MgCdPt4Ga2 (Cmmm)

This crystal was derived from MgPt2Ga (I4/mmm) by replacing 50% of the Mg by Cd in an ordered pattern.

We optimised the atoms and lattice with plane-wave r2SCAN in our DFT code, keeping the symmetry. We then ran the hybrid HSE06 (our DFT code) on the result. For comparison we relaxed it with the machine-learned potential PET-MAD-S 1.6 and rev-vdW-DF2 (VASP).

Computing times, on virtual CPUs of a shared AMD EPYC server
Method | k-points | One run
r2SCAN (our DFT code) | 8×8×6 | 83 s on 1 CPU
r2SCAN (VASP) | 8×8×6 | not given
rev-vdW-DF2 (VASP) | 8×8×6 | not given
r2SCAN+rVV10 (VASP) | 8×8×6 | not given
OFR2 (VASP) | 8×8×6 | not given
HSE06 (our DFT code) | 7×7×5 | 1.7 min on 6 CPUs
PET-MAD-S 1.6 | n/a | under 1 s on 1 CPU
One run is the wall time to compute the 8-atom cell from scratch, at fixed geometry with those k-points, plus any analysis of its bands, orbitals and charges, which differs between methods.

HSE06 tends to make a metal's bands too wide and its moments too large, so a GGA is often nearer to measurement. The density of states is a broadened average over interpolated bands, and can be 20% or more from the value at the Fermi level itself.

Property | r2SCAN | HSE06 | PET-MAD-S 1.6 | rev-vdW-DF2
Formation energy (eV/atom) | −0.612 | n/a | −0.624 | −0.551
Volume per atom (Å³) | 15.44 | n/a | 15.53 | 15.63
Density of states within 0.4 eV of E_F (states/eV per atom) | 0.26 | 0.20 | n/a | 0.29

It has no band gap in r2SCAN. It has none in HSE06 either.

At 0 K, PBEsol in our DFT code finds it unstable against strain.

data_MgCdPt4Ga2
_symmetry_space_group_name_H-M 'Cmmm'
_symmetry_Int_Tables_number 65
_cell_length_a 5.768
_cell_length_b 7.391
_cell_length_c 5.793
_cell_angle_alpha 90
_cell_angle_beta 90
_cell_angle_gamma 90
loop_
_atom_site_label
_atom_site_fract_x
_atom_site_fract_y
_atom_site_fract_z
Cd1 0 0 0
Mg1 0 0.5 0.5
Ga1 0 0.5 0
Ga2 0 0 0.5
Pt1 0.25 0.25 0.2553